Relaxed structures: SiP

In SiP, one Si atom in 18 was replaced by Ge, In or Sn. All runs used one cell of 36 atoms, in which the atoms and the lattice relaxed.

Ge substituting for Si in SiP (P-3m1), 1 in 18, relaxed in r2SCAN+D3(BJ):
{"group": "R3m", "cell": {"a": 10.589, "c": 22.833}, "sites": [["Ge", "3a", 0, 0, 0.9498], ["P", "9b", 0.1065, 0.5532, 0.5709], ["P", "9b", 0.1107, 0.5553, 0.2395], ["P", "9b", 0.1111, 0.5555, 0.9064], ["P", "9b", 0.2215, 0.4431, 0.7614], ["P", "9b", 0.2222, 0.4444, 0.4269], ["P", "9b", 0.2222, 0.1111, 0.4275], ["Si", "3a", 0, 0, 0.0536], ["Si", "3a", 0, 0, 0.2825], ["Si", "3a", 0, 0, 0.3845], ["Si", "3a", 0, 0, 0.6155], ["Si", "3a", 0, 0, 0.7173], ["Si", "18c", 0.0001, 0.3338, 0.7176], ["Si", "18c", 0.0007, 0.3336, 0.9489]]}

Ge substituting for Si in SiP (P-3m1), 1 in 18, relaxed in rVV10:
{"group": "R3m", "cell": {"a": 10.741, "c": 22.8}, "sites": [["Ge", "3a", 0, 0, 0.9489], ["P", "9b", 0.1052, 0.5526, 0.5692], ["P", "9b", 0.1106, 0.5553, 0.2381], ["P", "9b", 0.111, 0.5555, 0.9051], ["P", "9b", 0.2215, 0.4429, 0.7629], ["P", "9b", 0.2222, 0.4444, 0.0956], ["P", "9b", 0.2222, 0.4444, 0.4283], ["Si", "3a", 0, 0, 0.0546], ["Si", "3a", 0, 0, 0.282], ["Si", "3a", 0, 0, 0.3852], ["Si", "3a", 0, 0, 0.6148], ["Si", "3a", 0, 0, 0.7179], ["Si", "18c", 0.0001, 0.3338, 0.7183], ["Si", "18c", 0.0007, 0.3336, 0.9482]]}

In substituting for Si in SiP (P-3m1), 1 in 18, relaxed in r2SCAN+D3(BJ):
{"group": "R3m", "cell": {"a": 10.683, "c": 22.101}, "sites": [["In", "3a", 0, 0, 0.945], ["P", "9b", 0.0913, 0.5456, 0.5637], ["P", "9b", 0.1096, 0.5548, 0.2382], ["P", "9b", 0.1097, 0.5549, 0.9062], ["P", "9b", 0.2206, 0.4411, 0.7663], ["P", "9b", 0.2219, 0.4438, 0.4282], ["P", "9b", 0.2222, 0.4443, 0.0969], ["Si", "3a", 0, 0, 0.0596], ["Si", "3a", 0, 0, 0.2814], ["Si", "3a", 0, 0, 0.3867], ["Si", "3a", 0, 0, 0.6136], ["Si", "3a", 0, 0, 0.7186], ["Si", "18c", 0.0003, 0.3367, 0.6133], ["Si", "18c", 0.0006, 0.3316, 0.0528]]}

In substituting for Si in SiP (P-3m1), 1 in 18, relaxed in rVV10:
{"group": "R3m", "cell": {"a": 10.833, "c": 22.238}, "sites": [["In", "3a", 0, 0, 0.9441], ["P", "9b", 0.0903, 0.5452, 0.563], ["P", "9b", 0.1096, 0.5548, 0.2372], ["P", "9b", 0.1097, 0.5549, 0.9053], ["P", "9b", 0.2207, 0.4413, 0.767], ["P", "9b", 0.2219, 0.4439, 0.4292], ["P", "9b", 0.2221, 0.4442, 0.0977], ["Si", "3a", 0, 0, 0.0596], ["Si", "3a", 0, 0, 0.2812], ["Si", "3a", 0, 0, 0.3871], ["Si", "3a", 0, 0, 0.6133], ["Si", "3a", 0, 0, 0.7189], ["Si", "18c", 0.0005, 0.3317, 0.0532], ["Si", "18c", 0.003, 0.3334, 0.9464]]}

Sn substituting for Si in SiP (P-3m1), 1 in 18, relaxed in r2SCAN+D3(BJ):
{"group": "R3m", "cell": {"a": 10.634, "c": 22.952}, "sites": [["P", "9b", 0.0921, 0.5461, 0.5668], ["P", "9b", 0.1097, 0.5548, 0.2403], ["P", "9b", 0.1105, 0.5553, 0.9084], ["P", "9b", 0.2203, 0.4406, 0.7632], ["P", "9b", 0.2221, 0.4442, 0.0941], ["P", "9b", 0.2221, 0.4443, 0.4251], ["Si", "3a", 0, 0, 0.0585], ["Si", "3a", 0, 0, 0.2836], ["Si", "3a", 0, 0, 0.385], ["Si", "3a", 0, 0, 0.6151], ["Si", "3a", 0, 0, 0.7162], ["Si", "18c", 0.0008, 0.3319, 0.0509], ["Si", "18c", 0.0018, 0.3337, 0.949], ["Sn", "3a", 0, 0, 0.9481]]}

Sn substituting for Si in SiP (P-3m1), 1 in 18, relaxed in rVV10:
{"group": "R3m", "cell": {"a": 10.787, "c": 22.92}, "sites": [["P", "9b", 0.0909, 0.5455, 0.5653], ["P", "9b", 0.1097, 0.5549, 0.2388], ["P", "9b", 0.1105, 0.5552, 0.907], ["P", "9b", 0.2203, 0.4407, 0.7646], ["P", "9b", 0.2221, 0.4441, 0.0955], ["P", "9b", 0.2222, 0.4444, 0.4267], ["Si", "3a", 0, 0, 0.0591], ["Si", "3a", 0, 0, 0.2831], ["Si", "3a", 0, 0, 0.3857], ["Si", "3a", 0, 0, 0.6145], ["Si", "3a", 0, 0, 0.7169], ["Si", "18c", 0.0007, 0.3321, 0.0516], ["Si", "18c", 0.0017, 0.334, 0.9484], ["Sn", "3a", 0, 0, 0.9469]]}
